Orthorhombic Ti4W2NbMoSi8 from first principles

Ti4W2NbMoSi8 was modelled from Ti2WMoSi4 (Pmm2; itself made from TiSi by substitution) by replacing 50% of the Mo by Nb in an ordered pattern.

Method
We optimised the atoms and lattice with plane-wave r2SCAN in VASP, keeping the symmetry. We then ran PBEsol (VASP) on the result. For comparison we relaxed it with PBE (GPAW) and the machine-learned potential PET-OMAD-S.

Computing times, on virtual CPUs of a shared server
Method | k-points | One run
r2SCAN (VASP) | 7×7×4 | not given
r2SCAN (GPAW) | 7×7×4 | 6.9 min on 8 CPUs
PBE (GPAW) | 7×7×4 | 3.9 min on 8 CPUs
PBEsol (VASP) | 7×7×4 | not given
LAK (VASP) | 7×7×4 | not given
PET-OMAD-S | n/a | under 1 s on 1 CPU
One run is the wall time to compute the 16-atom cell from scratch, at fixed geometry with those k-points, plus any analysis of its bands, orbitals and charges, which differs between methods.

The density of states is a broadened average over interpolated bands, and can be 20% or more from the value at the Fermi level itself.

Structure
Orthorhombic, Amm2 (No. 38), with a = 7.903 Å, b = 6.329 Å, c = 9.468 Å
Si 8f (0.253, 0.241, 0.440), 4c (0.242, 0, 0.187), 4c (0.247, 0, 0.700)
Ti 4e (1/2, 0.246, 0.255), 2a (0, 0, 0.004), 2a (0, 0, 0.510)
Nb 2b (1/2, 0, 0.003)
Mo 2b (1/2, 0, 0.512)
W 4d (0, 0.248, 0.259)

Properties
Property | Method and value
Formation energy (eV/atom) | r2SCAN gives −0.328, PBE gives −0.352, PET-OMAD-S gives −0.434
Volume per atom (Å³) | r2SCAN gives 14.80, PBE gives 15.00, PET-OMAD-S gives 14.55
Bulk modulus (GPa) | PET-OMAD-S gives 171
Density of states within 0.4 eV of E_F (states/eV per atom) | r2SCAN gives 0.42, PBE gives 0.48, PBEsol gives 0.47

It has no band gap in r2SCAN.

Stability
At 0 K, PET-OMAD-S finds it unstable, with imaginary vibration in a supercell of 64 atoms (down to 54i cm⁻¹).